Relaxed structures: GaPb3

In GaPb3, every Pb atom was replaced by Si, Ge or Sn. Each began in the structure of GaPb3, and the atoms and the lattice relaxed within its symmetry.

GaPb3 (Fm-3m), unstable to distortion according to a learned potential, relaxed in PBE (Quantum ESPRESSO):
{"group": "Fm-3m", "cell": {"a": 7.772}, "sites": [["Ga", "4a", 0, 0, 0], ["Pb", "4b", 0, 0, 0.5], ["Pb", "8c", 0.25, 0.25, 0.25]]}

GaSi3 (Fm-3m), unstable to distortion according to a learned potential, relaxed in PBE (Quantum ESPRESSO):
{"group": "Fm-3m", "cell": {"a": 6.304}, "sites": [["Ga", "4a", 0, 0, 0], ["Si", "4b", 0, 0, 0.5], ["Si", "8c", 0.25, 0.25, 0.25]]}

GaGe3 (Fm-3m), unstable to distortion according to a learned potential, relaxed in PBE (Quantum ESPRESSO):
{"group": "Fm-3m", "cell": {"a": 6.753}, "sites": [["Ga", "4a", 0, 0, 0], ["Ge", "4b", 0, 0, 0.5], ["Ge", "8c", 0.25, 0.25, 0.25]]}

GaSn3 (Fm-3m), unstable to distortion according to a learned potential, relaxed in PBE (Quantum ESPRESSO):
{"group": "Fm-3m", "cell": {"a": 7.448}, "sites": [["Ga", "4a", 0, 0, 0], ["Sn", "4b", 0, 0, 0.5], ["Sn", "8c", 0.25, 0.25, 0.25]]}

GaSn3 (Fm-3m), held on the lattice of GaPb3, relaxed in PBE (Quantum ESPRESSO):
{"group": "Fm-3m", "cell": {"a": 7.771}, "sites": [["Ga", "4a", 0, 0, 0], ["Sn", "4b", 0, 0, 0.5], ["Sn", "8c", 0.25, 0.25, 0.25]]}
